Relaxed structures from a DFT study of Ru on Ga's site in GaAs (F-43m)

They can include metastable forms and reference structures, such as a clean host or a free molecule. Learned potentials proposed many of the starting structures, and made any amorphous part.

A periodic cell (As27Ga26Ru, charge -1), relaxed in r2SCAN:
54
Lattice="-8.502 0 8.502 0 8.502 8.502 -8.502 8.502 0" pbc="T T T"
Ga -2.799 0.017 2.798
Ga -2.808 5.605 2.812
Ga -8.513 5.736 2.803
Ga -8.45 11.282 2.845
Ga -5.585 8.476 2.92
As -4.249 4.226 4.253
As -7.06 7.065 4.28
As -9.911 9.915 4.27
Ga -2.905 8.476 5.595
Ga -5.706 0.017 5.701
Ga -5.689 5.605 5.694
Ga -8.49 8.491 5.677
Ga -11.325 11.338 5.682
As -7.102 4.168 7.099
As -9.908 7.068 7.097
As -4.273 7.065 7.065
As -12.738 9.914 7.095
As -7.084 9.929 7.088
As -9.918 12.775 7.084
Ru -8.504 0.232 8.501
Ga -8.502 5.617 8.501
Ga -14.206 5.736 8.496
Ga -2.793 5.734 8.508
Ga -11.328 8.491 8.514
Ga -5.674 8.491 8.492
Ga -8.499 11.361 8.505
Ga -14.169 11.277 8.553
As -9.787 15.724 9.799
As -9.901 4.168 9.904
As -12.725 7.066 9.945
As -7.096 7.069 9.907
As -9.916 9.93 9.918
As -4.264 9.917 9.908
As -12.742 12.777 9.913
As -7.082 12.78 9.924
As -15.511 9.757 10.007
Ga -8.512 8.492 11.328
Ga -5.679 11.339 11.322
Ga -11.336 11.355 11.334
Ga -14.164 14.175 11.34
As -9.937 7.065 12.729
As -7.095 9.919 12.736
As -9.923 12.785 12.733
As -12.747 9.951 12.759
As -15.587 12.778 12.769
As -12.755 15.614 12.751
Ga -8.561 11.295 14.149
Ga -8.492 5.734 14.207
Ga -14.168 11.355 14.173
Ga -11.345 14.178 14.162
As -9.998 9.796 15.494
As -12.768 12.784 15.59
As -15.709 15.725 15.717
Ga -11.346 11.29 16.946

A periodic cell (As27Ga26Ru, charge -1, atomic moments summing to 1.5 μB), relaxed in r2SCAN:
54
Lattice="-8.502 0 8.502 0 8.502 8.502 -8.502 8.502 0" pbc="T T T"
Ga -11.286 8.497 2.788
As -7.079 7.084 4.24
As -9.907 9.924 4.24
As -4.251 4.251 4.251
Ga -2.844 2.818 5.661
Ga -5.669 5.676 5.669
Ga -8.496 8.499 5.657
Ga -8.504 14.162 5.674
As -7.084 4.254 7.085
As -9.919 7.091 7.085
As -4.236 7.086 7.078
As -12.768 9.921 7.097
As -7.078 9.918 7.081
As -9.928 12.732 7.075
Ga -8.502 5.669 8.502
Ru -16.998 8.503 8.507
Ga -11.349 8.499 8.508
Ga -5.655 8.499 8.496
Ga -14.183 11.343 8.53
Ga -8.503 11.332 8.501
Ga -11.323 14.166 8.5
Ga -5.681 14.164 8.5
As -9.838 15.572 9.847
As -9.919 4.254 9.92
As -12.768 7.085 9.925
As -7.083 7.092 9.92
As -15.611 9.898 9.906
As -9.925 9.918 9.925
As -4.236 9.922 9.909
As -7.077 12.733 9.928
As -12.753 12.764 9.926
Ga -11.337 5.676 11.333
Ga -14.182 8.54 11.328
Ga -8.508 8.499 11.347
Ga -16.977 11.348 11.328
Ga -11.344 11.342 11.346
Ga -5.661 11.321 11.341
Ga -14.161 14.182 11.343
Ga -8.503 14.161 11.329
As -9.925 7.084 12.764
As -12.751 9.923 12.755
As -7.095 9.924 12.764
As -15.576 12.764 12.753
As -9.926 12.762 12.756
As -12.751 15.621 12.754
Ga -11.321 8.541 14.181
Ga -5.717 8.497 14.215
Ga -14.159 11.342 14.163
Ga -8.53 11.343 14.182
Ga -11.344 14.179 14.164
As -9.889 9.893 15.608
As -12.749 12.761 15.583
As -15.667 15.57 15.659
Ga -11.32 11.339 16.975

A periodic cell (As27Ga26Ru, charge +1), relaxed in r2SCAN:
54
Lattice="-8.502 0 8.502 0 8.502 8.502 -8.502 8.502 0" pbc="T T T"
Ga -2.84 2.827 0.035
Ga -5.658 5.652 0.026
Ga -2.863 0.032 2.842
Ga -0.048 2.829 2.821
Ga -8.483 5.653 2.846
Ga -2.851 5.668 2.835
Ga -5.674 8.49 2.827
As -4.259 4.248 4.244
As -7.091 7.088 4.252
As -9.929 9.91 4.255
Ga -5.661 0.032 5.641
Ga -0.041 5.657 5.64
Ga -8.475 2.826 5.668
Ga -2.845 2.84 5.655
Ga -5.67 5.668 5.65
Ga -8.512 8.495 5.667
Ga -2.843 8.493 5.662
Ga -5.685 11.325 5.667
As -7.091 4.263 7.074
As -9.925 7.078 7.079
As -4.272 7.09 7.074
As -12.746 9.909 7.073
As -7.098 9.914 7.079
As -9.927 12.742 7.076
Ga -5.677 2.83 8.448
Ga -8.511 5.669 8.494
Ga -2.863 5.657 8.457
Ga -11.335 8.495 8.493
Ga -5.689 8.497 8.493
Ga -8.513 11.328 8.492
Ru -8.505 16.927 8.499
As -15.654 9.864 9.848
As -9.93 4.262 9.915
As -12.75 7.087 9.913
As -7.097 7.08 9.909
As -9.925 9.914 9.908
As -4.277 9.912 9.914
As -12.77 12.733 9.915
As -7.097 12.74 9.911
As -9.916 15.596 9.897
Ga -5.69 5.658 11.316
Ga -8.513 8.497 11.319
Ga -11.338 11.326 11.321
Ga -5.677 11.344 11.332
As -9.931 7.089 12.737
As -12.761 9.935 12.746
As -7.093 9.912 12.732
As -15.592 12.733 12.738
As -12.762 15.556 12.745
As -9.933 12.73 12.755
Ga -11.335 14.159 14.173
As -9.863 9.858 15.649
As -12.752 12.73 15.575
As -15.606 15.596 15.594

A periodic cell (As27Ga26Ru, charge -3), relaxed in r2SCAN:
54
Lattice="-8.502 0 8.502 0 8.502 8.502 -8.502 8.502 0" pbc="T T T"
As -7.084 7.056 4.234
As -9.897 9.929 4.238
As -4.252 4.239 4.25
Ga -8.49 8.489 5.649
Ga -5.685 5.655 5.691
Ga -11.34 11.313 5.674
As -7.09 4.204 7.099
As -9.92 7.08 7.086
As -4.225 7.062 7.082
As -12.779 9.923 7.109
As -7.071 9.918 7.074
As -9.929 12.749 7.074
Ru -8.501 0.159 8.502
Ga -8.5 5.642 8.504
Ga -11.361 8.488 8.514
Ga -5.643 8.491 8.489
Ga -8.504 11.341 8.501
Ga -14.188 11.318 8.598
Ga -11.271 14.193 8.552
As -9.741 15.66 9.762
As -9.905 4.204 9.912
As -12.78 7.059 9.92
As -7.081 7.083 9.92
As -15.586 9.857 9.941
As -9.933 9.918 9.931
As -4.223 9.922 9.899
As -12.745 12.784 9.931
As -7.079 12.752 9.926
Ga -11.32 5.654 11.311
Ga -14.179 8.532 11.337
Ga -16.914 11.325 11.332
Ga -5.669 11.315 11.326
Ga -8.553 14.185 11.285
Ga -11.242 16.976 11.256
Ga -8.514 8.491 11.355
Ga -11.364 11.345 11.364
Ga -14.144 14.178 11.358
As -9.921 7.058 12.768
As -12.755 9.906 12.751
As -7.103 9.927 12.769
As -15.567 12.783 12.759
As -9.934 12.774 12.75
As -12.75 15.657 12.755
Ga -14.141 11.346 14.144
Ga -11.359 14.17 14.149
Ga -11.33 8.539 14.165
Ga -8.585 11.324 14.183
Ga -16.958 14.186 14.22
Ga -14.259 16.975 14.253
As -9.919 9.862 15.568
As -12.757 12.776 15.579
As -15.763 15.659 15.744
Ga -11.311 11.318 16.914
Ga -14.234 14.192 16.949

A periodic cell (As27Ga26Ru, charge -3, atomic moments summing to 1.5 μB), relaxed in r2SCAN:
54
Lattice="-8.502 0 8.502 0 8.502 8.502 -8.502 8.502 0" pbc="T T T"
As -4.25 4.236 4.252
As -7.078 7.063 4.251
As -9.923 9.913 4.258
Ga -5.689 5.637 5.693
Ga -8.495 8.489 5.663
Ga -11.316 11.342 5.693
As -7.089 4.169 7.088
As -9.913 7.056 7.092
As -4.245 7.063 7.083
As -12.754 9.914 7.082
As -7.081 9.924 7.086
As -9.914 12.801 7.09
Ru -8.512 0.24 8.495
Ga -8.502 5.599 8.5
Ga -11.345 8.49 8.507
Ga -5.658 8.49 8.497
Ga -8.5 11.371 8.504
Ga -14.175 11.274 8.576
Ga -11.271 14.242 8.582
As -9.797 15.753 9.813
As -9.91 4.169 9.919
As -12.754 7.063 9.926
As -7.092 7.058 9.91
As -9.921 9.925 9.92
As -4.245 9.912 9.923
As -12.746 12.769 9.909
As -7.087 12.804 9.917
As -15.545 9.834 9.972
Ga -11.311 5.637 11.313
Ga -8.508 8.491 11.341
Ga -16.93 11.275 11.346
Ga -5.687 11.342 11.31
Ga -14.162 14.146 11.344
Ga -8.578 14.242 11.28
Ga -11.304 16.951 11.312
Ga -14.143 8.511 11.365
Ga -11.354 11.351 11.351
As -7.078 9.913 12.749
As -9.916 12.77 12.738
As -9.92 7.063 12.756
As -12.752 9.916 12.754
As -15.591 12.769 12.767
As -12.755 15.578 12.752
Ga -11.362 8.509 14.141
Ga -8.572 11.283 14.155
Ga -14.151 11.35 14.157
Ga -11.348 14.142 14.16
Ga -16.926 14.242 14.233
Ga -14.199 16.953 14.198
As -9.973 9.862 15.519
As -12.762 12.767 15.598
As -15.699 15.755 15.705
Ga -11.333 11.28 16.933
Ga -14.228 14.243 16.927

A periodic cell (As27Ga26Ru, charge -2, atomic moments summing to 0.7 μB), relaxed in r2SCAN:
54
Lattice="-8.502 0 8.502 0 8.502 8.502 -8.502 8.502 0" pbc="T T T"
As -4.243 4.225 4.249
As -9.897 9.915 4.247
As -7.064 7.058 4.251
Ga -5.678 5.628 5.686
Ga -8.483 8.486 5.659
Ga -11.325 11.316 5.674
As -7.087 4.185 7.091
As -9.906 7.069 7.089
As -4.24 7.06 7.07
As -12.753 9.913 7.099
As -7.071 9.92 7.078
As -9.918 12.754 7.075
Ru -8.505 0.191 8.492
Ga -8.494 5.622 8.498
Ga -11.338 8.485 8.511
Ga -5.652 8.487 8.486
Ga -8.495 11.347 8.5
Ga -11.276 14.21 8.528
Ga -14.171 11.297 8.572
As -9.756 15.679 9.778
As -9.901 4.187 9.909
As -12.747 7.06 9.931
As -7.084 7.072 9.909
As -9.919 9.92 9.921
As -4.235 9.914 9.899
As -12.737 12.778 9.917
As -7.072 12.757 9.924
As -15.543 9.82 9.969
Ga -11.311 5.628 11.314
Ga -8.508 8.487 11.338
Ga -16.927 11.303 11.336
Ga -11.344 11.348 11.346
Ga -5.666 11.317 11.322
Ga -14.148 14.175 11.346
Ga -8.525 14.205 11.292
Ga -11.263 16.989 11.271
Ga -14.131 8.505 11.371
As -9.922 7.058 12.748
As -9.923 12.78 12.736
As -12.744 9.921 12.751
As -7.093 9.917 12.751
As -15.572 12.777 12.761
As -12.748 15.634 12.751
Ga -11.36 8.503 14.13
Ga -14.147 11.347 14.155
Ga -8.566 11.312 14.157
Ga -16.967 14.205 14.212
Ga -11.346 14.173 14.152
Ga -14.232 16.991 14.23
As -9.963 9.851 15.518
As -12.758 12.78 15.58
As -15.729 15.678 15.731
Ga -11.327 11.308 16.928
Ga -14.212 14.209 16.972

A periodic cell (As27Ga26Ru, charge -2, atomic moments summing to 2.2 μB), relaxed in r2SCAN:
54
Lattice="-8.502 0 8.502 0 8.502 8.502 -8.502 8.502 0" pbc="T T T"
As -4.245 4.258 4.248
As -7.077 7.084 4.234
As -9.919 9.919 4.244
Ga -5.67 5.678 5.671
Ga -8.495 8.498 5.653
Ga -11.323 11.344 5.673
As -7.074 4.231 7.077
As -9.912 7.076 7.082
As -4.231 7.083 7.082
As -12.752 9.919 7.076
As -7.077 9.92 7.081
As -9.912 12.776 7.083
Ga -8.495 5.644 8.497
Ga -11.341 8.498 8.498
Ga -5.651 8.498 8.498
Ga -14.18 11.309 8.536
Ga -8.496 11.352 8.498
Ga -11.313 14.188 8.542
Ru -8.494 16.986 8.501
As -9.914 4.231 9.919
As -12.759 7.084 9.916
As -7.079 7.077 9.916
As -15.613 9.881 9.885
As -9.913 9.92 9.917
As -4.239 9.918 9.923
As -12.753 12.746 9.912
As -7.079 12.776 9.914
As -9.887 15.617 9.895
Ga -11.322 5.677 11.324
Ga -14.181 8.547 11.313
Ga -8.497 8.498 11.344
Ga -16.959 11.309 11.319
Ga -11.341 11.341 11.345
Ga -5.671 11.343 11.323
Ga -14.161 14.152 11.335
Ga -8.539 14.188 11.316
Ga -11.32 16.966 11.324
As -15.583 12.747 12.744
As -12.746 15.574 12.749
As -9.913 7.083 12.764
As -12.746 9.914 12.751
As -7.072 9.918 12.755
As -9.907 12.744 12.756
Ga -11.311 8.548 14.186
Ga -14.151 11.342 14.155
Ga -8.536 11.307 14.182
Ga -11.332 14.15 14.161
Ga -16.954 14.188 14.184
Ga -14.172 16.967 14.174
As -9.878 9.881 15.618
As -12.739 12.745 15.588
As -15.603 15.619 15.607
Ga -11.314 11.308 16.962
Ga -14.18 14.189 16.956

A periodic cell (As64Ga63Ru, charge +1), relaxed in r2SCAN:
128
Lattice="-11.336 0 11.336 0 11.336 11.336 -11.336 11.336 0" pbc="T T T"
Ga -2.83 2.832 0.03
Ga -5.667 5.667 0.015
Ga -8.497 8.502 0.026
Ga -2.841 0.031 2.84
Ga -5.674 2.843 2.841
Ga -0.028 2.833 2.829
Ga -8.498 5.669 2.84
Ga -2.841 5.677 2.841
Ga -11.314 8.502 2.839
Ga -5.665 8.501 2.84
Ga -8.507 11.322 2.828
As -4.252 4.254 4.252
As -7.084 7.087 4.252
As -9.918 9.924 4.259
As -12.752 12.754 4.262
Ga -5.668 0.016 5.668
Ga -8.497 2.843 5.663
Ga -2.84 2.842 5.671
Ga -11.323 5.666 5.67
Ga -5.668 5.671 5.668
Ga -0.014 5.667 5.666
Ga -14.166 8.502 5.674
Ga -8.497 8.501 5.67
Ga -2.84 8.501 5.664
Ga -11.335 11.337 5.68
Ga -5.668 11.332 5.668
Ga -8.505 14.169 5.667
As -7.084 4.254 7.084
As -9.919 7.091 7.087
As -4.253 7.088 7.084
As -12.754 9.92 7.088
As -7.089 9.922 7.087
As -15.584 12.753 7.087
As -9.917 12.758 7.087
As -12.755 15.586 7.088
Ga -8.496 0.031 8.495
Ga -11.31 2.831 8.509
Ga -5.663 2.843 8.494
Ga -14.166 5.667 8.506
Ga -8.496 5.676 8.494
Ga -2.839 5.669 8.496
Ga -16.997 8.503 8.506
Ga -11.335 8.506 8.505
Ga -5.673 8.501 8.494
Ga -0.025 8.503 8.496
Ga -14.167 11.338 8.504
Ga -8.506 11.337 8.504
Ga -2.828 11.322 8.509
Ga -11.338 14.17 8.503
Ga -5.667 14.169 8.505
Ga -8.504 17 8.503
As -9.919 4.265 9.918
As -12.755 7.089 9.917
As -7.089 7.091 9.919
As -15.583 9.92 9.918
As -9.921 9.923 9.92
As -4.263 9.925 9.917
As -18.408 12.754 9.918
As -12.753 12.755 9.919
As -7.089 12.759 9.916
As -15.583 15.586 9.916
As -9.918 15.587 9.917
As -12.752 18.414 9.919
Ga -8.505 2.834 11.304
Ga -11.336 5.682 11.336
Ga -5.669 5.667 11.32
Ga -14.166 8.505 11.337
Ga -8.507 8.506 11.335
Ga -2.84 8.503 11.308
Ga -16.991 11.337 11.337
Ga -11.337 11.339 11.335
Ga -5.682 11.338 11.334
Ga -14.168 14.17 11.334
Ga -8.505 14.17 11.337
Ga -11.337 16.995 11.336
Ru -11.333 22.637 11.339
As -21.314 12.702 12.691
As -12.721 21.295 12.718
As -12.753 4.265 12.754
As -15.584 7.091 12.753
As -9.918 7.089 12.754
As -18.411 9.924 12.754
As -12.752 9.922 12.751
As -7.09 9.921 12.753
As -15.584 12.758 12.755
As -9.92 12.756 12.752
As -4.265 12.755 12.754
As -18.429 15.58 12.752
As -12.755 15.587 12.754
As -7.09 15.586 12.755
As -15.585 18.424 12.755
As -9.921 18.413 12.752
Ga -8.506 5.669 14.165
Ga -11.337 8.506 14.166
Ga -5.676 8.504 14.165
Ga -14.167 11.337 14.167
Ga -8.506 11.339 14.167
Ga -17.004 14.169 14.167
Ga -11.335 14.17 14.168
Ga -14.169 17 14.168
As -12.752 7.091 15.584
As -15.584 9.922 15.584
As -9.919 9.92 15.583
As -18.428 12.757 15.579
As -12.756 12.759 15.585
As -7.088 12.753 15.585
As -21.256 15.58 15.579
As -15.59 15.587 15.59
As -9.917 15.586 15.583
As -18.423 18.42 15.585
As -12.756 18.423 15.584
As -15.585 21.249 15.584
Ga -8.507 8.503 16.997
Ga -11.338 11.337 16.991
Ga -14.168 14.169 17.006
Ga -17.005 17.007 17.003
As -12.755 9.924 18.412
As -15.579 12.757 18.43
As -9.92 12.755 18.41
As -18.418 15.587 18.418
As -12.751 15.579 18.43
As -21.252 18.424 18.424
As -15.585 18.418 18.423
As -18.424 21.248 18.424
As -12.69 12.697 21.321
As -15.578 15.579 21.257
As -18.423 18.424 21.252
As -21.288 21.295 21.289

A periodic cell (As64Ga63Ru, atomic moments summing to 0.7 μB), relaxed in r2SCAN:
128
Lattice="-11.336 0 11.336 0 11.336 11.336 -11.336 11.336 0" pbc="T T T"
Ga -2.813 0.012 2.812
Ga -2.825 5.644 2.825
Ga -8.504 5.675 2.833
Ga -11.329 8.53 2.827
Ga -5.658 8.492 2.836
Ga -11.323 14.139 2.825
Ga -8.459 11.331 2.879
As -4.251 4.244 4.251
As -7.082 7.083 4.254
As -9.904 9.917 4.262
As -12.75 12.75 4.255
Ga -5.669 0.01 5.667
Ga -11.339 5.67 5.667
Ga -5.668 5.662 5.668
Ga -14.163 8.508 5.672
Ga -8.5 8.492 5.678
Ga -2.835 8.494 5.662
Ga -11.329 11.332 5.669
Ga -5.668 11.336 5.668
Ga -14.165 14.172 5.67
Ga -8.497 14.169 5.675
As -7.086 4.243 7.085
As -9.918 7.074 7.093
As -4.253 7.084 7.083
As -12.746 9.922 7.092
As -7.083 9.916 7.083
As -15.584 12.756 7.088
As -9.919 12.754 7.088
As -12.752 15.591 7.089
Ga -8.525 0.012 8.522
Ga -8.512 5.644 8.509
Ga -2.831 5.677 8.504
Ga -17.001 8.509 8.51
Ga -11.335 8.495 8.505
Ga -5.675 8.495 8.501
Ga -14.167 11.337 8.505
Ga -8.499 11.335 8.5
Ga -17.003 14.171 8.507
Ga -11.334 14.172 8.504
Ga -5.675 14.172 8.496
Ga -8.509 17.014 8.51
As -9.929 4.218 9.923
As -12.75 7.076 9.921
As -7.094 7.075 9.915
As -15.58 9.923 9.927
As -9.919 9.919 9.916
As -4.257 9.92 9.904
As -18.419 12.75 9.922
As -12.75 12.755 9.922
As -7.086 12.754 9.918
As -15.583 15.59 9.919
As -9.924 15.593 9.925
As -12.754 18.436 9.918
Ru -11.342 0.08 11.333
Ga -11.337 5.648 11.335
Ga -17.004 5.67 11.335
Ga -5.67 5.669 11.334
Ga -19.849 8.531 11.345
Ga -14.166 8.494 11.337
Ga -8.507 8.496 11.332
Ga -2.818 8.537 11.329
Ga -17.004 11.332 11.343
Ga -11.336 11.333 11.336
Ga -5.669 11.332 11.329
Ga -19.85 14.138 11.347
Ga -2.83 14.143 11.317
Ga -14.168 14.172 11.338
Ga -8.503 14.172 11.334
Ga -11.335 17.021 11.337
As -12.747 4.218 12.744
As -9.925 7.078 12.747
As -7.094 9.923 12.744
As -9.922 12.757 12.75
As -4.254 12.752 12.748
As -12.748 15.593 12.748
As -15.58 18.436 12.75
As -12.668 21.323 12.684
As -15.578 7.074 12.756
As -18.412 9.917 12.769
As -12.755 9.919 12.754
As -21.241 12.65 12.77
As -15.585 12.753 12.753
As -18.426 15.578 12.759
As -7.089 15.592 12.752
As -9.917 18.435 12.757
Ga -8.503 5.67 14.169
Ga -11.34 8.495 14.165
Ga -5.674 8.51 14.161
Ga -14.172 11.334 14.173
Ga -8.507 11.339 14.166
Ga -16.998 14.168 14.174
Ga -11.338 14.172 14.169
Ga -5.67 14.172 14.164
Ga -14.163 17.014 14.163
As -12.756 7.075 15.579
As -15.588 9.916 15.59
As -9.928 9.922 15.578
As -18.4 12.764 15.608
As -12.755 12.755 15.586
As -7.089 12.757 15.583
As -21.248 15.579 15.584
As -15.584 15.602 15.579
As -9.921 15.592 15.584
As -18.419 18.426 15.587
As -12.751 18.435 15.58
As -15.578 21.257 15.577
Ga -11.335 5.67 17.003
Ga -8.51 8.509 16.997
Ga -11.343 11.333 17.002
Ga -14.178 14.173 16.996
Ga -8.509 14.172 17.002
Ga -17.005 17.006 17.003
As -12.766 9.92 18.414
As -15.61 12.766 18.398
As -9.925 12.752 18.417
As -18.428 15.602 18.426
As -12.762 15.584 18.419
As -21.258 18.437 18.429
As -15.592 18.429 18.418
As -18.431 21.256 18.429
Ga -14.212 11.339 19.795
Ga -11.357 14.145 19.837
Ga -14.174 17.007 19.834
Ga -11.343 8.536 19.852
As -12.773 12.673 21.23
As -15.587 15.583 21.247
As -18.428 18.436 21.259
As -21.328 21.325 21.339

A periodic cell (As64Ga63Ru, charge -1), relaxed in r2SCAN:
128
Lattice="-11.336 0 11.336 0 11.336 11.336 -11.336 11.336 0" pbc="T T T"
Ga -2.815 5.616 2.816
Ga -5.653 8.481 2.828
Ga -11.346 8.573 2.794
Ga -11.286 14.108 2.823
Ga -8.402 11.326 2.937
As -4.251 4.235 4.252
As -7.083 7.079 4.254
As -9.898 9.909 4.269
As -12.745 12.744 4.253
Ga -5.669 0.003 5.667
Ga -5.668 5.66 5.669
Ga -14.168 8.508 5.66
Ga -8.508 8.48 5.686
Ga -2.826 8.482 5.655
Ga -11.325 11.329 5.669
Ga -5.669 11.325 5.668
Ga -14.159 14.161 5.667
As -7.084 4.235 7.084
As -9.92 7.057 7.103
As -4.252 7.079 7.084
As -12.748 9.915 7.09
As -7.086 9.904 7.089
As -15.585 12.754 7.089
As -9.915 12.756 7.089
As -12.754 15.591 7.089
Ga -2.937 11.328 8.397
Ga -8.52 5.616 8.521
Ga -17.014 8.509 8.505
Ga -11.339 8.488 8.506
Ga -5.68 8.482 8.511
Ga -14.167 11.333 8.506
Ga -8.5 11.332 8.501
Ga -17.007 14.162 8.514
Ga -11.331 14.177 8.505
Ga -14.16 17.019 8.512
As -9.934 4.184 9.932
As -12.75 7.063 9.922
As -7.101 7.059 9.919
As -15.583 9.916 9.925
As -9.919 9.912 9.918
As -4.262 9.913 9.9
As -18.421 12.744 9.927
As -12.75 12.757 9.922
As -7.087 12.756 9.915
As -15.583 15.591 9.918
As -9.923 15.601 9.924
As -12.752 18.451 9.92
Ru -11.352 0.261 11.33
Ga -11.336 5.625 11.336
Ga -14.166 8.488 11.334
Ga -8.506 8.488 11.337
Ga -19.884 8.576 11.328
Ga -2.784 8.578 11.348
Ga -17.005 11.329 11.347
Ga -11.336 11.332 11.336
Ga -5.667 11.33 11.326
Ga -14.168 14.177 11.341
Ga -8.503 14.177 11.332
Ga -16.994 17.01 11.344
Ga -11.335 17.036 11.338
Ga -19.851 14.109 11.385
As -12.61 21.394 12.624
As -12.739 4.183 12.739
As -9.923 7.063 12.749
As -7.089 9.916 12.747
As -4.25 12.745 12.744
As -9.922 12.757 12.75
As -12.748 15.601 12.748
As -15.566 18.452 12.739
As -15.569 7.058 12.753
As -18.406 9.91 12.774
As -12.754 9.912 12.753
As -21.164 12.606 12.843
As -15.584 12.755 12.756
As -18.421 15.584 12.754
As -7.089 15.591 12.754
As -9.918 18.451 12.756
Ga -14.122 22.664 14.123
Ga -11.334 8.488 14.165
Ga -5.659 8.508 14.165
Ga -14.172 11.332 14.172
Ga -8.505 11.333 14.166
Ga -16.992 14.185 14.174
Ga -11.341 14.177 14.168
Ga -5.665 14.162 14.158
Ga -19.831 16.999 14.177
Ga -14.162 17.032 14.161
Ga -8.511 17.018 14.161
As -12.752 7.059 15.57
As -15.584 9.905 15.586
As -9.924 9.915 15.582
As -18.371 12.785 15.636
As -12.757 12.757 15.584
As -7.088 12.755 15.582
As -21.254 15.584 15.587
As -15.579 15.617 15.574
As -9.919 15.592 15.583
As -18.419 18.434 15.587
As -12.741 18.451 15.568
As -15.57 21.268 15.569
Ga -8.505 8.508 17.012
Ga -11.347 11.33 17.003
Ga -19.833 14.185 17.017
Ga -14.177 14.188 16.989
Ga -8.513 14.163 17.004
Ga -22.664 17.01 17.014
Ga -17.005 17.015 17.004
Ga -11.345 17.013 16.992
As -12.77 9.911 18.407
As -9.927 12.746 18.418
As -15.638 12.786 18.367
As -18.433 15.617 18.431
As -12.756 15.59 18.414
As -15.591 18.436 18.418
As -21.269 18.454 18.441
As -18.44 21.269 18.438
Ga -11.384 14.119 19.839
Ga -17.017 14.186 19.832
Ga -19.846 17.033 19.847
Ga -14.179 17.002 19.829
Ga -11.324 8.578 19.887
Ga -19.887 22.665 19.885
As -12.854 12.635 21.144
As -15.591 15.589 21.252
As -18.441 18.453 21.27
As -21.391 21.401 21.398
Ga -14.163 14.116 22.621
Ga -17.015 17.012 22.664

A periodic cell (As64Ga63Ru, charge +1), relaxed in r2SCAN:
128
Lattice="-11.336 0 11.336 0 11.336 11.336 -11.336 11.336 0" pbc="T T T"
Ga -2.835 2.836 0.028
Ga -5.663 5.666 0.008
Ga -8.496 8.499 0.021
Ga -2.837 0.02 2.835
Ga -5.675 2.843 2.841
Ga -0.026 2.837 2.834
Ga -8.497 5.666 2.84
Ga -2.843 5.677 2.843
Ga -11.316 8.498 2.84
Ga -5.663 8.499 2.841
Ga -8.496 11.309 2.84
As -4.253 4.254 4.253
As -7.085 7.087 4.251
As -9.919 9.916 4.26
As -12.758 12.755 4.257
Ga -5.668 0.007 5.668
Ga -8.496 2.842 5.663
Ga -2.841 2.842 5.673
Ga -11.33 5.666 5.674
Ga -5.669 5.672 5.668
Ga -0.007 5.667 5.663
Ga -14.167 8.506 5.674
Ga -8.495 8.5 5.673
Ga -2.842 8.499 5.663
Ga -11.338 11.337 5.671
Ga -5.667 11.332 5.669
Ga -8.506 14.167 5.674
As -7.083 4.254 7.083
As -9.921 7.089 7.085
As -4.252 7.087 7.085
As -12.752 9.923 7.087
As -7.086 9.925 7.085
As -15.587 12.752 7.084
As -9.924 12.752 7.087
As -12.751 15.588 7.084
Ga -8.499 0.02 8.5
Ga -11.308 2.837 8.501
Ga -5.662 2.842 8.495
Ga -14.165 5.675 8.508
Ga -8.494 5.677 8.493
Ga -2.839 5.666 8.496
Ga -16.998 8.506 8.505
Ga -11.336 8.506 8.503
Ga -5.674 8.499 8.494
Ga -0.021 8.499 8.496
Ga -14.168 11.339 8.503
Ga -8.505 11.339 8.504
Ga -2.84 11.308 8.497
Ga -11.338 14.17 8.504
Ga -5.675 14.167 8.506
Ga -8.507 17 8.506
As -9.914 4.263 9.915
As -12.75 7.09 9.922
As -7.086 7.088 9.92
As -15.584 9.922 9.919
As -9.919 9.921 9.918
As -4.262 9.916 9.919
As -18.414 12.755 9.914
As -12.752 12.753 9.92
As -7.088 12.752 9.923
As -15.587 15.589 9.921
As -9.923 15.587 9.922
As -12.756 18.418 9.916
Ru -11.337 0.015 11.334
Ga -8.501 2.837 11.309
Ga -11.336 5.674 11.336
Ga -5.673 5.667 11.329
Ga -14.168 8.506 11.337
Ga -8.504 8.506 11.335
Ga -2.841 8.499 11.316
Ga -17 11.337 11.334
Ga -11.336 11.336 11.336
Ga -5.673 11.337 11.338
Ga -14.168 14.171 11.334
Ga -8.505 14.171 11.337
Ga -11.337 17.005 11.336
As -9.922 7.09 12.75
As -21.293 12.707 12.714
As -15.585 12.752 12.748
As -12.75 15.587 12.749
As -12.703 21.298 12.704
As -12.757 4.263 12.757
As -15.586 7.089 12.752
As -18.411 9.916 12.753
As -12.753 9.922 12.753
As -7.088 9.922 12.752
As -9.921 12.753 12.752
As -4.259 12.755 12.759
As -18.429 15.58 12.76
As -7.086 15.589 12.751
As -15.587 18.423 12.759
As -9.916 18.417 12.755
Ga -8.507 5.674 14.164
Ga -11.337 8.507 14.168
Ga -5.674 8.506 14.166
Ga -14.168 11.339 14.168
Ga -8.505 11.339 14.168
Ga -16.998 14.168 14.166
Ga -11.335 14.171 14.167
Ga -14.166 17 14.165
As -12.752 7.089 15.586
As -15.586 9.925 15.586
As -9.92 9.922 15.584
As -18.425 12.762 15.582
As -12.749 12.752 15.584
As -7.086 12.752 15.587
As -21.247 15.579 15.578
As -15.587 15.59 15.586
As -9.922 15.589 15.587
As -18.42 18.42 15.586
As -12.76 18.423 15.587
As -15.582 21.248 15.582
Ga -8.505 8.505 16.997
Ga -11.334 11.337 16.999
Ga -14.167 14.168 16.997
Ga -17.004 17.005 17.004
As -12.753 9.917 18.411
As -15.582 12.763 18.426
As -9.914 12.754 18.415
As -18.421 15.59 18.421
As -12.762 15.579 18.43
As -21.249 18.423 18.421
As -15.587 18.42 18.421
As -18.425 21.248 18.425
As -15.578 15.579 21.248
As -18.42 18.422 21.249
As -12.716 12.709 21.291
As -21.305 21.3 21.305
